Na2Li2VO4 (Cmcm)

The starting structure is that of Li4TiO4 (Cmcm), with Ti replaced by V, and the Li on one of its sites replaced by Na.

VASP relaxed the atoms and the lattice in PBE+U, with PBE PAW potentials (Li_sv, O, Na_pv, V_pv), a 520 eV cutoff, Gaussian smearing of 0.05 eV, U = 3.25 eV on V d and 4×4×4 k-points along the computed cell's own vectors. r2SCAN was run once at that geometry, with no U, from the same starting spins. The spins are collinear and spin–orbit coupling is left out, so no moment has an orbital part. An atom's moment is the part within a sphere round it, so the atoms' moments needn't add up to the cell's. In a test, such moments on V to Ni lay typically 0.2 to 0.4 μB from measured ordered moments. In a test, a search of spin orders like the one below ended with antiparallel spins for three in four known antiferromagnets, and with parallel ones for seven in eight ferromagnets.

Computing times, on virtual CPUs of a shared Intel Xeon server
Method | k-points | Work | Runs | Total CPU time
PBE+U (VASP) | 4×4×4 | 1 cell of 18 atoms, relaxed | 3 | 36 min
r2SCAN (VASP) | 4×4×4 | 1 cell of 18 atoms, fixed geometry | 1 | 37 min
A total includes any relaxation, mostly from another method's geometry, and further runs for band edges, spin states, other properties or references, whose cells and meshes can differ.

A machine-learned potential finds that the relaxed structure, once disturbed, distorts and gains about 54 meV per atom or more. The PBE+U formation energy is against the pure elements, each relaxed by the same method but with no U on V. It includes the fitted corrections of Wang et al. (2021) that the Materials Project uses: −0.687 eV for each O and −1.700 eV for each V. In a test on known compounds, such values lay typically 0.05 eV per atom from measured enthalpies, and over 0.18 in one case of ten. It doesn't show whether the crystal is stable against other compounds.

The crystal is orthorhombic, Cmcm (No. 63), with a = 9.146 Å, b = 7.933 Å, c = 6.331 Å. These and the sites are of the conventional cell, and the computed one has 18 atoms.

Element | Site | Position | Spin moment in PBE+U (μB) | Spin moment in r2SCAN (μB)
Li | 8g | 0.3784, 0.1923, 1/4 | 0.00 | 0.00
O | 8g | 0.1723, 0.4556, 1/4 | −0.01 | −0.01
O | 8f | 0, 0.2254, 0.5069 | 0.00 | 0.01
Na | 8e | 0.1610, 0, 0 | 0.00 | 0.00
V | 4c | 0, 0.3427, 1/4 | 0.96 | 0.91

Net spin moment of the 18-atom cell: PBE+U gives 2.00 μB, r2SCAN gives 1.99 μB
Formation energy: PBE+U gives −2.130 eV/atom
Volume: PBE+U gives 12.76 Å³ per atom

In PBE+U the state given has parallel spins, and a gap at the computed k-points. Its spins started with sizes of 3 μB on V. The crystal was first relaxed from a start with parallel spins, and one other pattern of signs was then tried at that geometry. The first state is the one given. The other had antiparallel spins that cancel, and lay within 1 meV per atom of V of it, above or below. So small a difference leaves the true order open. The relaxation kept the symmetry of the atoms and their starting spins. Any distortions of under 0.02 Å were then averaged out.